Relaxed structures: W2SeTe3

A uniaxial stress strained W2SeTe3 along [1-100]. Positive strain is tensile. The atoms and the rest of the lattice relaxed, so that the only stress is the imposed one.

W2SeTe3 (P3m1), -1.5% uniaxial strain along [1-100], relaxed in rev-vdW-DF2 (VASP):
{"group": "Cm", "cell": {"a": 5.929, "b": 3.485, "c": 13.898, "beta": 90.01}, "sites": [["Se", "2a", 0.0015, 0, 0.3768], ["Te", "2a", 0.0013, 0, 0.126], ["Te", "2a", 0.1652, 0.5, 0.6121], ["Te", "2a", 0.1652, 0.5, 0.8791], ["W", "2a", 0.0001, 0, 0.7457], ["W", "2a", 0.1667, 0.5, 0.2603]]}

W2SeTe3 (P3m1), -3% uniaxial strain along [1-100], relaxed in rev-vdW-DF2 (VASP):
{"group": "Cm", "cell": {"a": 5.839, "b": 3.496, "c": 13.935, "beta": 90.0}, "sites": [["Se", "2a", 0.0032, 0, 0.377], ["Te", "2a", 0.003, 0, 0.1257], ["Te", "2a", 0.1634, 0.5, 0.6118], ["Te", "2a", 0.1635, 0.5, 0.8794], ["W", "2a", 0.0001, 0, 0.7457], ["W", "2a", 0.1669, 0.5, 0.2603]]}

W2SeTe3 (P3m1), -4.5% uniaxial strain along [1-100], relaxed in rev-vdW-DF2 (VASP):
{"group": "Cm", "cell": {"a": 5.749, "b": 3.51, "c": 13.971, "beta": 90.04}, "sites": [["Se", "2a", 0.0055, 0, 0.3772], ["Te", "2a", 0.005, 0, 0.1255], ["Te", "2a", 0.161, 0.5, 0.6117], ["Te", "2a", 0.1614, 0.5, 0.8796], ["W", "2a", 0.1673, 0.5, 0.2603], ["W", "2a", 0.4997, 0.5, 0.7457]]}

W2SeTe3 (P3m1), -4.5% uniaxial strain along [1-100], other dimensions held, relaxed in rev-vdW-DF2 (VASP):
{"group": "Cm", "cell": {"a": 5.749, "b": 3.475, "c": 13.855, "beta": 90.0}, "sites": [["Se", "2a", 0.0043, 0, 0.3786], ["Te", "2a", 0.0041, 0, 0.1241], ["Te", "2a", 0.1623, 0.5, 0.8811], ["Te", "2a", 0.1624, 0.5, 0.6101], ["W", "2a", 0.1671, 0.5, 0.2604], ["W", "2a", 0.4999, 0.5, 0.7458]]}
